Relaxed structures: SiO2

The outermost plane of O on both faces of a (0001) film of SiO2 was replaced by S or Se. The film has 12 atoms in its cell. They relaxed, at the in-plane lattice that an earlier step gave it.

A (0001) film of SiO2, about 7 Å thick, relaxed in PBEsol (VASP):
12
Lattice="4.9473 0 0 -2.4737 4.2845 0 0 0 19.7583" pbc="T T F"
O 3.847 1.587 6.669
Si 3.06 0.63 7.558
O 1.005 3.425 7.989
O 1.605 0.849 8.265
Si 0.91 2.142 8.952
O -0.608 1.777 9.485
O 1.865 2.507 10.273
Si 3.384 2.143 10.806
O -0.868 3.436 11.493
O 3.478 0.859 11.769
Si 0.587 3.655 12.201
O 1.373 2.698 13.089

A (0001) film of SiO2, about 7 Å thick, with S for the outermost O, relaxed in PBEsol (VASP):
12
Lattice="4.9473 0 0 -2.4737 4.2845 0 0 0 19.449" pbc="T T F"
S 3.67 1.503 5.773
Si 2.934 0.424 7.201
O 1.034 3.311 7.765
O 1.644 0.746 8.156
Si 1.023 2.093 8.823
O -0.486 1.77 9.361
O 1.987 2.515 10.088
Si 3.497 2.192 10.626
O -0.83 3.538 11.293
O 3.508 0.973 11.684
Si 0.46 3.86 12.248
S 1.197 2.781 13.676

A (0001) film of SiO2, about 7 Å thick, with Se for the outermost O, relaxed in PBEsol (VASP):
12
Lattice="4.9473 0 0 -2.4737 4.2845 0 0 0 19.449" pbc="T T F"
Se 3.663 1.519 5.599
Si 2.901 0.385 7.161
O 1.037 3.297 7.754
O 1.646 0.734 8.154
Si 1.038 2.086 8.823
O -0.465 1.77 9.373
O 2.008 2.514 10.076
Si 3.511 2.198 10.626
O -0.828 3.551 11.295
O 3.511 0.987 11.695
Si 0.427 3.9 12.288
Se 1.19 2.766 13.85
